Relaxed structures: Hf3Si3N8

Shear strain was applied to Hf3Si3N8 between [0001] and [1-100]. The strain is the decrease of the right angle between them, in hundredths of a radian. Indices refer to the conventional cell of the ordered crystal (R3). Only the atoms relaxed in the strained cells.

Hf3Si3N8 (R3), +1.12% shear strain between [0001] and [1-100], relaxed in PBEsol (VASP):
14
Lattice="2.2372 2.6489 4.5665 2.1929 -5.2605 0 2.2372 2.6489 -4.5665" pbc="T T T"
Si 2.962 2.195 -2.838
N 4.082 0.979 -2.399
N 3.54 -3.308 -2.151
N 3.574 3.543 -1.813
Hf 3.732 -0.914 -1.643
Si 2.935 -3.533 -0.473
N 0.496 0.004 -0.001
N 3.219 0.025 0.007
Hf 3.761 1.914 0.016
N 4.054 -2.538 0.358
Hf 3.739 -0.944 1.634
N 4.073 1.633 2.04
Si 2.949 1.382 3.306
N 3.555 -0.175 3.956

Hf3Si3N8 (R3), +2.25% shear strain between [0001] and [1-100], relaxed in PBEsol (VASP):
14
Lattice="2.252 2.6615 4.5665 2.1631 -5.2479 0 2.252 2.6615 -4.5665" pbc="T T T"
Si 2.974 2.21 -2.839
N 4.094 0.996 -2.395
N 3.522 -3.285 -2.155
N 3.592 3.561 -1.817
Hf 3.72 -0.894 -1.638
Si 2.921 -3.518 -0.476
N 0.496 0.008 -0.002
N 3.221 0.049 0.014
Hf 3.779 1.934 0.017
N 4.037 -2.515 0.349
Hf 3.734 -0.93 1.636
N 4.075 1.667 2.045
Si 2.95 1.398 3.305
N 3.554 -0.156 3.955

Hf3Si3N8 (R3), +3.38% shear strain between [0001] and [1-100], relaxed in PBEsol (VASP):
14
Lattice="2.2669 2.674 4.5665 2.1333 -5.2353 0 2.2669 2.674 -4.5665" pbc="T T T"
Si 2.987 2.225 -2.84
N 4.106 1.013 -2.389
N 3.505 -3.263 -2.159
N 3.61 3.579 -1.82
Hf 3.707 -0.875 -1.633
Si 2.907 -3.503 -0.478
N 0.497 0.012 -0.002
N 3.222 0.073 0.022
Hf 3.796 1.954 0.017
N 4.021 -2.491 0.339
Hf 3.729 -0.915 1.638
N 4.078 1.701 2.049
Si 2.951 1.414 3.303
N 3.553 -0.136 3.955
